K2SrCd2S4 (C2/m)

This crystal was built from K2SrZn2S4 (C2/m) by replacing Zn by Cd.

Our DFT code relaxed the cell in HSE06, with our DFT code's soft PAW datasets, plane waves to 420 eV, Gaussian smearing of 0.02 eV, and energies, forces and stresses corrected to twice the k-points along each axis by r2SCAN's change. A copy was also relaxed with r2SCAN (our DFT code) and r2SCAN+SOC (our DFT code).

Computing times, on virtual CPUs of a shared Intel Xeon server
Method | k-points | One run
HSE06 (our DFT code) | 4×2×4 | 4.6 min on 1 CPU
r2SCAN (our DFT code) | 7×4×7 | 5.1 min on 1 CPU
r2SCAN+SOC (our DFT code) | 7×4×7 | 2.6 min on 4 CPUs
TASK (GPAW) | 7×4×7 | not given
SCAN0 (VASP) | 4×2×4 | not given
One run is the wall time to compute the 9-atom cell from scratch, at fixed geometry with those k-points, plus any analysis of its bands, orbitals and charges, which differs between methods. Semilocal runs correct the energies, forces and stresses of HSE06 (our DFT code) for a coarse k-mesh, and a single run's time leaves them out.

The formation energy's elemental references include the S8 molecule. The HSE06 k-mesh is coarse, which can put its gap about 0.05 eV off.

data_K2SrCd2S4
_symmetry_space_group_name_H-M 'C2/m'
_symmetry_Int_Tables_number 12
_cell_length_a 16.181
_cell_length_b 4.229
_cell_length_c 7.875
_cell_angle_alpha 90
_cell_angle_beta 110.61
_cell_angle_gamma 90
loop_
_atom_site_label
_atom_site_fract_x
_atom_site_fract_y
_atom_site_fract_z
S1 0.2096 0 0.1828
S2 0.4802 0 0.2459
K1 0.1191 0 0.5427
Cd1 0.3289 0 0.0209
Sr1 0 0 0

Property | Method and value
Band gap (eV) | HSE06 gives 2.66, r2SCAN gives 2.09, r2SCAN+SOC gives 2.09
Formation energy (eV/atom) | HSE06 gives −1.282, r2SCAN gives −1.385, r2SCAN+SOC gives −1.385
Volume per atom (Å³) | HSE06 gives 28.02, r2SCAN gives 27.66, r2SCAN+SOC gives 27.66
Harmonic-mean electron mass (m_e) | r2SCAN gives 0.306

In HSE06 the gap is nearly direct. SCAN0 typically makes a semiconductor's gap 0.7 eV too wide. The hybrid SCAN0 in the program VASP disagrees on the band gap, giving 3.58 eV.

At 0 K, HSE06 finds no imaginary vibration at the zone centre.